Relaxed structures: Pb4Mg4S7Se

Biaxial strain was applied to Pb4Mg4S7Se in the (100) plane. Positive strain is tensile. Indices refer to the conventional cell of the ordered crystal (Cm). The atoms and the rest of the lattice relaxed, so that the only stress is the imposed one.

Pb4Mg4S7Se (Cm), -1% biaxial strain in the (100) plane, relaxed in PBEsol (VASP):
{"group": "Cm", "cell": {"a": 16.72, "b": 8.554, "c": 5.951, "beta": 90.18}, "sites": [["Mg", "2a", 0.3372, 0.5, 0.5153], ["Mg", "2a", 0.3421, 0, 0.5119], ["Mg", "4b", 0.4131, 0.2494, 0.0179], ["Pb", "2a", 0.1714, 0, 0.0637], ["Pb", "2a", 0.1758, 0.5, 0.0545], ["Pb", "4b", 0.0734, 0.2588, 0.5553], ["S", "2a", 0.1892, 0.5, 0.5714], ["S", "2a", 0.3473, 0, 0.1006], ["S", "2a", 0.3491, 0.5, 0.1032], ["S", "4b", 0.0629, 0.2527, 0.0691], ["S", "4b", 0.4019, 0.2512, 0.6046], ["Se", "2a", 0.1854, 0, 0.5698]]}

Pb4Mg4S7Se (Cm), -0.5% biaxial strain in the (100) plane, relaxed in PBEsol (VASP):
{"group": "Cm", "cell": {"a": 16.637, "b": 8.597, "c": 5.981, "beta": 90.19}, "sites": [["Mg", "2a", 0.3374, 0.5, 0.5145], ["Mg", "2a", 0.3422, 0, 0.5113], ["Mg", "4b", 0.413, 0.2495, 0.017], ["Pb", "2a", 0.1716, 0, 0.0629], ["Pb", "2a", 0.1759, 0.5, 0.0526], ["Pb", "4b", 0.0733, 0.2588, 0.5535], ["S", "2a", 0.1887, 0.5, 0.5721], ["S", "2a", 0.3484, 0, 0.1026], ["S", "2a", 0.3502, 0.5, 0.1052], ["S", "4b", 0.0634, 0.2527, 0.0694], ["S", "4b", 0.4008, 0.2511, 0.6065], ["Se", "2a", 0.1848, 0, 0.5698]]}

Pb4Mg4S7Se (Cm), +0.5% biaxial strain in the (100) plane, relaxed in PBEsol (VASP):
{"group": "Cm", "cell": {"a": 16.468, "b": 8.684, "c": 6.041, "beta": 90.2}, "sites": [["Mg", "2a", 0.3376, 0.5, 0.5132], ["Mg", "2a", 0.3422, 0, 0.5104], ["Mg", "4b", 0.413, 0.2495, 0.0156], ["Pb", "2a", 0.172, 0, 0.0611], ["Pb", "2a", 0.1762, 0.5, 0.0482], ["Pb", "4b", 0.0729, 0.2589, 0.549], ["S", "2a", 0.1879, 0.5, 0.574], ["S", "2a", 0.3506, 0, 0.1068], ["S", "2a", 0.3524, 0.5, 0.1093], ["S", "4b", 0.0644, 0.2528, 0.0704], ["S", "4b", 0.3985, 0.2509, 0.6106], ["Se", "2a", 0.1835, 0, 0.5698]]}

Pb4Mg4S7Se (Cm), +1% biaxial strain in the (100) plane, relaxed in PBEsol (VASP):
{"group": "Cm", "cell": {"a": 16.383, "b": 8.727, "c": 6.071, "beta": 90.21}, "sites": [["Mg", "2a", 0.3377, 0.5, 0.5126], ["Mg", "2a", 0.3422, 0, 0.5101], ["Mg", "4b", 0.413, 0.2496, 0.0149], ["Pb", "2a", 0.1721, 0, 0.0601], ["Pb", "2a", 0.1764, 0.5, 0.046], ["Pb", "4b", 0.0727, 0.2589, 0.5467], ["S", "2a", 0.1874, 0.5, 0.575], ["S", "2a", 0.3517, 0, 0.1088], ["S", "2a", 0.3535, 0.5, 0.1112], ["S", "4b", 0.0649, 0.2528, 0.071], ["S", "4b", 0.3974, 0.2508, 0.6125], ["Se", "2a", 0.1829, 0, 0.5701]]}

Pb4Mg4S7Se (Cm), +1% biaxial strain in the (100) plane, other dimensions held, relaxed in PBEsol (VASP):
{"group": "Cm", "cell": {"a": 16.553, "b": 8.727, "c": 6.071, "beta": 90.2}, "sites": [["Mg", "2a", 0.3374, 0.5, 0.5129], ["Mg", "2a", 0.3424, 0, 0.5101], ["Mg", "4b", 0.413, 0.2497, 0.0151], ["Pb", "2a", 0.1719, 0, 0.0606], ["Pb", "2a", 0.1758, 0.5, 0.0467], ["Pb", "4b", 0.0731, 0.2585, 0.5477], ["S", "2a", 0.1875, 0.5, 0.5749], ["S", "2a", 0.3509, 0, 0.1078], ["S", "2a", 0.3522, 0.5, 0.1102], ["S", "4b", 0.0646, 0.2524, 0.0713], ["S", "4b", 0.3985, 0.251, 0.6114], ["Se", "2a", 0.1835, 0, 0.5698]]}
